Relaxed structures: HfAl3

One point defect at a time was put into HfAl3: Al vacancy (site 2 of 3); Hf vacancy; Al-on-Hf antisite. The perfect cell has 32 atoms. Its lattice was held, and the atoms relaxed.

HfAl3 (C2/m), relaxed in r2SCAN (VASP):
{"group": "C2/m", "cell": {"a": 5.618, "b": 5.618, "c": 8.98, "beta": 108.23}, "sites": [["Al", "4e", 0.25, 0.25, 0], ["Al", "4h", 0, 0.25, 0.5], ["Al", "4i", 0.125, 0.5, 0.2498], ["Hf", "4i", 0.1196, 0, 0.2388]]}

A neutral Al vacancy (site 2 of 3) in HfAl3 (C2/m), 32-atom cell, relaxed in r2SCAN (VASP):
{"group": "P-1", "cell": {"a": 7.945, "b": 7.945, "c": 8.98, "alpha": 102.78, "beta": 102.78, "gamma": 90.0}, "sites": [["Al", "1c", 0, 0.5, 0], ["Al", "1d", 0.5, 0, 0], ["Al", "1e", 0.5, 0.5, 0], ["Al", "2i", 0.0618, 0.3087, 0.248], ["Al", "2i", 0.0618, 0.815, 0.2469], ["Al", "2i", 0.1249, 0.6253, 0.4995], ["Al", "2i", 0.1251, 0.1244, 0.5001], ["Al", "2i", 0.2454, 0.7546, 0.0002], ["Al", "2i", 0.2457, 0.2456, 0.0005], ["Al", "2i", 0.3745, 0.8754, 0.4993], ["Al", "2i", 0.3748, 0.3747, 0.5004], ["Al", "2i", 0.4372, 0.6868, 0.7507], ["Al", "2i", 0.4377, 0.1887, 0.7513], ["Hf", "2i", 0.1896, 0.4411, 0.7642], ["Hf", "2i", 0.1921, 0.9405, 0.7611], ["Hf", "2i", 0.3077, 0.5588, 0.2369], ["Hf", "2i", 0.312, 0.0602, 0.2399]]}

A neutral Al vacancy (site 2 of 3) in HfAl3 (C2/m), 32-atom cell, relaxed in PBEsol (VASP):
{"group": "P-1", "cell": {"a": 7.936, "b": 7.936, "c": 8.975, "alpha": 102.77, "beta": 102.77, "gamma": 90.0}, "sites": [["Al", "1c", 0, 0.5, 0], ["Al", "1d", 0.5, 0, 0], ["Al", "1e", 0.5, 0.5, 0], ["Al", "2i", 0.0614, 0.3077, 0.2468], ["Al", "2i", 0.0615, 0.8154, 0.2457], ["Al", "2i", 0.1247, 0.6251, 0.4994], ["Al", "2i", 0.1251, 0.1245, 0.5001], ["Al", "2i", 0.2439, 0.7555, 0.0002], ["Al", "2i", 0.2442, 0.2447, 0.0005], ["Al", "2i", 0.3745, 0.8753, 0.4994], ["Al", "2i", 0.3747, 0.3748, 0.5003], ["Al", "2i", 0.4373, 0.6868, 0.7513], ["Al", "2i", 0.4379, 0.189, 0.752], ["Hf", "2i", 0.1895, 0.4411, 0.7642], ["Hf", "2i", 0.1924, 0.9404, 0.7606], ["Hf", "2i", 0.3075, 0.5588, 0.2367], ["Hf", "2i", 0.3126, 0.0603, 0.2403]]}

A neutral Hf vacancy in HfAl3 (C2/m), 32-atom cell, relaxed in r2SCAN (VASP):
31
Lattice="0 -7.9454 0 7.9454 0 0 -1.9863 -1.9863 8.5292" pbc="T T T"
Al 5.942 -7.94 0.016
Al -0.003 -5.942 0.013
Al 3.975 -5.911 0.022
Al 2.034 -3.97 0.022
Al 5.91 -3.975 0.027
Al 0.005 -2.004 0.016
Al 3.97 -2.035 0.027
Al 2.003 -0.003 0.013
Hf -0.002 -7.947 2.022
Hf 3.973 -7.946 2.025
Hf 0 -3.972 2.025
Al 2.068 -5.877 2.114
Al 5.878 -5.879 2.118
Al 2.066 -2.067 2.118
Al 5.874 -2.071 2.136
Al 1.969 -7.954 4.253
Al 5.978 -7.943 4.256
Al -0.008 -5.977 4.253
Al 3.98 -5.991 4.261
Al 1.955 -3.965 4.261
Al 5.988 -3.971 4.268
Al 0.003 -1.967 4.256
Al 3.975 -1.957 4.268
Al 0.007 -7.938 6.432
Al 3.967 -7.942 6.369
Al 0.003 -3.978 6.369
Al 3.968 -3.977 6.364
Hf 1.993 -5.953 6.477
Hf 5.953 -5.954 6.485
Hf 1.991 -1.992 6.485
Hf 5.955 -1.99 6.538

A neutral Hf vacancy in HfAl3 (C2/m), 32-atom cell, relaxed in PBEsol (VASP):
31
Lattice="0 -7.9363 0 7.9363 0 0 -1.9841 -1.9841 8.525" pbc="T T T"
Al 5.936 -7.932 0.016
Al 3.971 -5.906 0.02
Al 7.932 -5.936 0.012
Al 2.03 -3.965 0.02
Al 5.905 -3.97 0.025
Al 0.005 -2.001 0.016
Al 3.966 -2.031 0.025
Al 2 -0.004 0.012
Hf -0.001 -7.938 2.023
Hf 3.968 -7.936 2.023
Hf 0 -3.968 2.023
Al 2.069 -5.868 2.113
Al 5.869 -5.87 2.116
Al 2.067 -2.067 2.116
Al 5.866 -2.071 2.134
Al 1.966 -7.944 4.249
Al -0.008 -5.97 4.249
Al 5.971 -7.934 4.252
Al 3.975 -5.983 4.261
Al 1.953 -3.961 4.261
Al 5.981 -3.967 4.267
Al 0.003 -1.965 4.252
Al 3.97 -1.955 4.267
Al 0.007 -7.929 6.43
Al 3.963 -7.933 6.373
Al 0.003 -3.973 6.373
Al 3.964 -3.973 6.372
Hf 1.99 -5.946 6.473
Hf 5.946 -5.947 6.479
Hf 1.989 -1.99 6.479
Hf 5.948 -1.988 6.532

A neutral Al-on-Hf antisite in HfAl3 (C2/m), 32-atom cell, relaxed in r2SCAN (VASP):
32
Lattice="0 -7.9454 0 7.9454 0 0 -1.9863 -1.9863 8.5292" pbc="T T T"
Al 5.934 -7.945 0.003
Al 3.975 -5.9 0.019
Al 2.045 -3.97 0.019
Al 5.897 -3.975 0.026
Al 0 -2.011 0.003
Al 3.971 -2.049 0.026
Hf -0.003 -7.948 2.009
Hf 3.974 -7.949 2.029
Hf -0.003 -3.972 2.029
Al 2.014 -5.932 2.102
Al 5.932 -5.935 2.105
Al 2.01 -2.014 2.105
Al 5.934 -2.012 2.123
Al 3.976 -3.969 2.25
Al 1.974 -7.95 4.238
Al -0.005 -5.971 4.238
Al 5.975 -7.942 4.251
Al 3.976 -5.999 4.252
Al 1.946 -3.97 4.252
Al 6.002 -3.974 4.268
Al 0.003 -1.97 4.251
Al 3.971 -1.944 4.268
Al 0.011 -7.935 6.416
Al 3.963 -7.938 6.393
Hf 1.994 -5.951 6.434
Al 0.008 -3.982 6.393
Al 3.966 -3.979 6.396
Hf 5.953 -5.955 6.465
Hf 1.991 -1.992 6.465
Hf 5.956 -1.99 6.526
Al 5.953 -7.922 8.528
Al 0.024 -1.992 8.528

A neutral Al-on-Hf antisite in HfAl3 (C2/m), 32-atom cell, relaxed in PBEsol (VASP):
32
Lattice="0 -7.9363 0 7.9363 0 0 -1.9841 -1.9841 8.525" pbc="T T T"
Al 3.971 -5.898 0.014
Al 2.038 -3.966 0.014
Al 5.895 -3.969 0.021
Al -0.001 -2.009 0.002
Al 3.967 -2.042 0.021
Al 5.927 -0.001 0.002
Hf -0.003 -7.939 2.008
Hf 3.969 -7.939 2.027
Hf -0.003 -3.967 2.027
Al 2.007 -5.929 2.098
Al 5.929 -5.932 2.1
Al 2.004 -2.007 2.1
Al 5.931 -2.006 2.12
Al 3.972 -3.965 2.256
Al 1.969 -7.941 4.237
Al 5.97 -7.932 4.249
Al -0.005 -5.967 4.237
Al 0.004 -1.966 4.249
Al 3.972 -5.999 4.255
Al 1.937 -3.965 4.255
Al 6.002 -3.97 4.271
Al 3.967 -1.935 4.271
Al 0.01 -7.926 6.415
Al 3.959 -7.929 6.398
Hf 1.992 -5.944 6.432
Al 0.008 -3.977 6.398
Al 3.962 -3.975 6.391
Hf 5.946 -5.948 6.458
Hf 1.988 -1.99 6.458
Hf 5.949 -1.987 6.522
Al 5.947 -7.913 8.522
Al 0.024 -1.99 8.522
